Cubic Gd3Ni6Ge2 from first principles

The starting structure is that of Gd3Ni6Si2 (Im-3m), with Si replaced by Ge.

VASP relaxed the atoms and the lattice in PBE+U, with PBE PAW potentials (Ni_pv, Ge_d, Gd), a 520 eV cutoff, Gaussian smearing of 0.1 eV, U = 6 eV on Gd f and 4×4×4 k-points along the computed cell's own vectors. The spins are collinear and spin–orbit coupling is left out, so no moment has an orbital part. An atom's moment is the part within a sphere round it, so the atoms' moments needn't add up to the cell's. In a test, a search of spin orders like the one below ended with antiparallel spins for three in four known antiferromagnets, and with parallel ones for seven in eight ferromagnets.

Computing times, on virtual CPUs of a shared Intel Xeon server
Method | k-points | Work | Runs | Total CPU time
PBE+U (VASP) | 4×4×4 | 1 cell of 22 atoms, relaxed | 6 | 32 h
A total includes any relaxation, mostly from another method's geometry, and further runs for band edges, spin states, other properties or references, whose cells and meshes can differ.

The PBE+U formation energy is against the pure elements, each relaxed by the same method, and has no fitted corrections. In a test on known compounds, such values lay typically 0.05 eV per atom from measured enthalpies, and over 0.18 in one case of ten. It doesn't show whether the crystal is stable against other compounds.

Property | Method and value
Net spin moment of the 22-atom cell | PBE+U gives 42.57 μB
Formation energy | PBE+U gives −0.523 eV/atom
Volume | PBE+U gives 16.01 Å³ per atom

In PBE+U the state given has parallel spins, and no gap or one of under 0.1 eV. Its spins started with sizes of 1.5 μB on Ni and 7 μB on Gd. The crystal was first relaxed from a start with the spin of Gd opposed to those of the 3d metals, and two other patterns of signs were then tried at that geometry. The first state is the one given. The nearest other had antiparallel spins that cancel, and lay within 1 meV per atom of Gd of it, above or below. So small a difference leaves the true order open. The relaxation kept the symmetry of the atoms and their starting spins. Any distortions of under 0.02 Å were then averaged out.

The crystal is cubic (Im-3m). Its 22-atom cell in POSCAR format:
Gd3Ni6Ge2
1.0
-4.4486 4.4486 4.4486
4.4486 -4.4486 4.4486
4.4486 4.4486 -4.4486
Ni Ge Gd
12 4 6
Direct
0.3352 0.3352 0.6704
0.6648 0 0.3352
0 0.6648 0.3352
0.6648 0.3352 0
0.3352 0.6704 0.3352
0 0.3352 0.6648
0.3352 0.6648 0
0.3352 0 0.6648
0.6704 0.3352 0.3352
0.6648 0.6648 0.3296
0.6648 0.3296 0.6648
0.3296 0.6648 0.6648
0 0 0.5
0 0.5 0
0.5 0 0
0.5 0.5 0.5
0.7142 0.7142 0
0.2858 0 0.2858
0 0.2858 0.2858
0.2858 0.2858 0
0.7142 0 0.7142
0 0.7142 0.7142

Spin moments in μB, in the same order of atoms:
PBE+U: −0.07 −0.07 −0.07 −0.07 −0.07 −0.07 −0.07 −0.07 −0.07 −0.07 −0.07 −0.07 −0.03 −0.03 −0.03 −0.03 6.92 6.92 6.92 6.92 6.92 6.92